Relaxed structures from a DFT study of Si on Zn's site in ZnTe (F-43m)

They can include metastable forms and reference structures, such as a clean host or a free molecule. Learned potentials proposed many of the starting structures, and made any amorphous part.

A periodic cell (SiTe27Zn26), relaxed in HSE06:
54
Lattice="9.1221 0 -9.1221 0 9.1221 -9.1221 9.1221 9.1221 0" pbc="T T T"
Zn 15.156 15.171 -18.167
Zn 12.074 12.085 -18.137
Te 10.46 10.471 -16.908
Te 13.641 13.637 -16.697
Te 16.692 16.73 -16.675
Zn 12.077 9.246 -15.288
Zn 9.229 12.082 -15.292
Zn 15.218 12.181 -15.182
Zn 12.186 15.226 -15.184
Te 10.673 7.639 -13.681
Te 7.638 10.687 -13.667
Te 13.657 10.657 -13.709
Te 10.675 13.636 -13.727
Te 16.748 13.686 -13.662
Te 13.708 16.739 -13.656
Zn 9.126 9.131 -12.162
Zn 15.189 9.212 -12.175
Zn 9.197 15.159 -12.218
Zn 6.11 6.099 -12.139
Zn 12.174 6.118 -12.141
Zn 6.098 12.193 -12.139
Zn 12.186 12.181 -12.148
Te 10.687 16.724 -10.671
Te 10.681 4.57 -10.61
Te 7.616 7.612 -10.623
Te 13.713 7.628 -10.615
Te 10.649 10.649 -10.639
Te 4.574 10.683 -10.608
Te 16.77 10.658 -10.588
Te 7.622 13.717 -10.62
Te 13.707 13.689 -10.623
Zn 3.073 6.092 -9.071
Zn 9.126 6.081 -9.113
Zn 6.079 9.131 -9.114
Zn 12.157 9.133 -9.113
Zn 9.123 12.165 -9.121
Zn 6.084 3.082 -9.044
Te 7.631 4.57 -7.555
Te 4.561 7.633 -7.567
Te 10.65 7.6 -7.593
Te 7.605 10.648 -7.595
Te 13.671 10.653 -7.585
Te 10.642 13.685 -7.598
Zn 3.053 3.08 -6.06
Zn 0.051 6.096 -6.051
Zn 6.093 6.114 -6.062
Zn 9.127 9.13 -6.086
Zn 6.075 0.085 -6.022
Te 10.653 10.65 -4.571
Te 4.572 4.584 -4.538
Te 7.624 7.623 -4.53
Zn 3.095 0.078 -3.044
Zn 0.07 3.074 -3.032
Si 8.111 8.074 -1.011

A periodic cell (SiTe27Zn26, charge -2), relaxed in r2SCAN+rVV10 with forces of up to 0.16 eV/Å left:
54
Lattice="9.1221 0 -9.1221 0 9.1221 -9.1221 9.1221 9.1221 0" pbc="T T T"
Te 10.417 10.759 -16.951
Te 13.675 13.725 -16.686
Te 16.537 16.743 -16.464
Zn 15.075 12.111 -15.124
Zn 8.982 6.038 -14.976
Te 13.477 10.497 -13.89
Te 10.568 7.638 -13.67
Te 10.682 13.724 -13.691
Te 7.647 10.796 -13.613
Te 16.649 13.555 -13.579
Te 13.714 16.801 -13.649
Zn 12.244 12.112 -12.289
Zn 15.153 9.44 -12.209
Zn 6.099 6.11 -12.14
Zn 12.143 6.206 -12.137
Zn 9.132 9.198 -12.136
Zn 9.064 2.982 -11.989
Te 10.918 16.731 -10.831
Te 13.788 13.553 -10.709
Te 10.646 4.626 -10.643
Te 7.609 7.656 -10.633
Te 13.691 7.709 -10.639
Te 10.664 10.715 -10.631
Te 4.636 10.799 -10.592
Te 7.677 13.874 -10.565
Te 16.837 10.451 -10.526
Zn 6.258 2.983 -9.174
Zn 3.279 6.037 -9.246
Zn 9.139 6.137 -9.104
Zn 6.11 9.198 -9.108
Zn 12.185 9.2 -9.094
Zn 9.142 12.236 -9.102
Zn 12.12 3.112 -9.029
Zn 15.155 6.202 -9.044
Si 9.713 16.236 -8.539
Te 4.577 7.646 -7.662
Te 7.6 4.629 -7.592
Te 10.663 7.664 -7.581
Te 7.616 10.715 -7.578
Te 13.701 10.741 -7.575
Te 10.663 13.741 -7.58
Zn 2.03 8.382 -7.09
Zn 9.214 3.11 -6.124
Zn 6.11 6.21 -6.09
Zn 12.188 6.154 -6.056
Zn 9.151 9.199 -6.058
Zn 3.098 3.148 -6.025
Zn 6.028 0.207 -5.919
Te 4.604 4.695 -4.517
Te 7.61 7.712 -4.544
Te 10.669 10.741 -4.54
Zn 3.208 0.213 -3.088
Zn 9.203 6.199 -3.086
Zn 6.176 3.236 -2.947

A periodic cell (SiTe27Zn26), relaxed in DD-RSH-CAM:
54
Lattice="9.1221 0 -9.1221 0 9.1221 -9.1221 9.1221 9.1221 0" pbc="T T T"
Zn 15.169 15.183 -18.156
Zn 12.072 12.084 -18.126
Te 10.439 10.445 -16.945
Te 13.653 13.648 -16.698
Te 16.723 16.758 -16.689
Zn 12.066 9.256 -15.291
Zn 9.237 12.068 -15.299
Zn 15.215 12.181 -15.183
Zn 12.187 15.226 -15.186
Te 10.682 7.636 -13.681
Te 7.636 10.697 -13.663
Te 13.665 10.654 -13.705
Te 10.676 13.637 -13.729
Te 16.745 13.692 -13.667
Te 13.715 16.739 -13.663
Zn 9.125 9.128 -12.168
Zn 15.199 9.22 -12.16
Zn 9.203 15.158 -12.214
Zn 6.108 6.097 -12.143
Zn 12.176 6.114 -12.135
Zn 6.092 12.194 -12.131
Zn 12.185 12.177 -12.148
Te 10.674 16.747 -10.654
Te 10.683 4.564 -10.607
Te 7.617 7.613 -10.626
Te 13.717 7.633 -10.607
Te 10.648 10.648 -10.643
Te 4.566 10.685 -10.6
Te 16.808 10.651 -10.561
Te 7.626 13.723 -10.614
Te 13.708 13.689 -10.623
Zn 3.068 6.094 -9.071
Zn 9.125 6.075 -9.117
Zn 6.075 9.128 -9.117
Zn 12.15 9.129 -9.116
Zn 9.117 12.158 -9.125
Zn 6.087 3.075 -9.042
Te 4.554 7.642 -7.561
Te 10.648 7.595 -7.595
Te 7.598 10.648 -7.596
Te 13.661 10.654 -7.588
Te 10.641 13.679 -7.604
Te 7.636 4.569 -7.547
Zn 3.043 3.074 -6.055
Zn 0.053 6.093 -6.059
Zn 6.093 6.118 -6.058
Zn 9.123 9.125 -6.095
Zn 6.076 0.091 -6.03
Te 10.644 10.641 -4.568
Te 4.569 4.582 -4.541
Te 7.634 7.633 -4.524
Zn 3.091 0.074 -3.045
Zn 0.064 3.071 -3.034
Si 8.098 8.063 -1.027

A periodic cell (SiTe27Zn26, charge +1, net moment 1 μB), relaxed in r2SCAN+rVV10:
54
Lattice="9.1221 0 -9.1221 0 9.1221 -9.1221 9.1221 9.1221 0" pbc="T T T"
Te 10.621 10.642 -16.748
Te 13.672 13.666 -16.72
Te 16.654 16.701 -16.644
Te 10.639 7.596 -13.679
Te 7.604 10.634 -13.67
Te 13.679 10.643 -13.686
Te 10.644 13.665 -13.693
Te 16.717 13.668 -13.676
Te 13.682 16.709 -13.683
Zn 6.087 6.097 -12.155
Zn 12.153 12.166 -12.151
Zn 9.124 9.127 -12.15
Te 10.724 16.697 -10.711
Te 10.648 4.576 -10.648
Te 7.602 7.598 -10.64
Te 13.68 7.597 -10.642
Te 4.577 10.634 -10.642
Te 10.64 10.636 -10.642
Te 16.726 10.676 -10.637
Te 7.606 13.679 -10.636
Te 13.689 13.667 -10.648
Zn 6.054 3.076 -9.073
Zn 3.068 6.061 -9.097
Zn 9.122 6.099 -9.12
Zn 6.092 9.126 -9.118
Zn 12.153 9.126 -9.123
Zn 9.121 12.16 -9.121
Si 9.108 18.196 -9.135
Te 7.593 4.575 -7.595
Te 4.562 7.595 -7.601
Te 10.639 7.598 -7.603
Te 7.6 10.635 -7.602
Te 13.668 10.634 -7.605
Te 10.634 13.677 -7.61
Zn 3.038 3.048 -6.082
Zn 9.075 3.068 -6.061
Zn 0.024 6.062 -6.054
Zn 6.07 6.085 -6.067
Zn 12.157 6.097 -6.085
Zn 3.054 9.088 -6.066
Zn 9.119 9.125 -6.09
Zn 6.092 12.166 -6.09
Zn 6.036 0.048 -6.034
Te 4.558 4.543 -4.562
Te 7.6 7.596 -4.561
Te 10.638 10.632 -4.575
Zn 3.087 0.046 -3.084
Zn 0.049 3.076 -3.067
Zn 3.052 6.085 -3.05
Zn 9.101 6.066 -3.061
Zn 6.068 9.095 -3.052
Zn 6.083 3.05 -3.039
Zn 3.065 3.07 -0.049
Zn 6.06 6.067 -0.02

A periodic cell (SiTe27Zn26, charge -1, net moment 1 μB), relaxed in r2SCAN+rVV10:
54
Lattice="9.1221 0 -9.1221 0 9.1221 -9.1221 9.1221 9.1221 0" pbc="T T T"
Te 10.487 10.602 -16.9
Te 13.642 13.675 -16.724
Te 16.621 16.755 -16.58
Zn 15.13 12.139 -15.191
Zn 18.133 15.177 -15.091
Te 13.605 10.538 -13.765
Te 10.606 7.603 -13.658
Te 7.58 10.676 -13.664
Te 10.614 13.648 -13.708
Te 13.652 16.73 -13.688
Te 16.668 13.588 -13.623
Zn 9.113 9.156 -12.157
Zn 12.182 12.135 -12.236
Zn 15.187 15.217 -12.172
Zn 12.162 6.143 -12.142
Zn 15.241 9.283 -12.118
Zn 18.151 12.088 -12.048
Te 10.623 4.581 -10.668
Te 7.601 7.604 -10.651
Te 13.734 13.59 -10.688
Te 10.8 16.737 -10.75
Te 13.699 7.647 -10.633
Te 4.595 10.695 -10.647
Te 10.642 10.662 -10.643
Te 7.616 13.755 -10.608
Te 16.876 10.459 -10.488
Zn 3.167 6.057 -9.199
Zn 15.309 12.078 -9.216
Zn 12.119 3.059 -9.141
Zn 9.12 6.09 -9.118
Zn 15.191 6.14 -9.076
Zn 6.12 9.159 -9.141
Zn 12.17 9.156 -9.113
Zn 9.132 12.204 -9.125
Si 0.988 7.819 -8.174
Te 7.582 4.556 -7.62
Te 4.635 7.591 -7.64
Te 10.631 7.62 -7.602
Te 7.61 10.674 -7.597
Te 13.661 10.711 -7.61
Te 10.618 13.765 -7.621
Zn 2.887 9.069 -6.282
Zn 9.097 3.02 -6.133
Zn 3.02 3.126 -6.093
Zn 6.134 6.122 -6.068
Zn 12.128 6.091 -6.075
Zn 9.126 9.156 -6.064
Zn 5.982 0.072 -6.033
Te 4.565 4.617 -4.561
Te 10.629 10.711 -4.572
Te 7.611 7.645 -4.524
Zn 3.105 0.104 -3.118
Zn 6.101 3.125 -3.029
Zn 9.146 6.123 -3.034
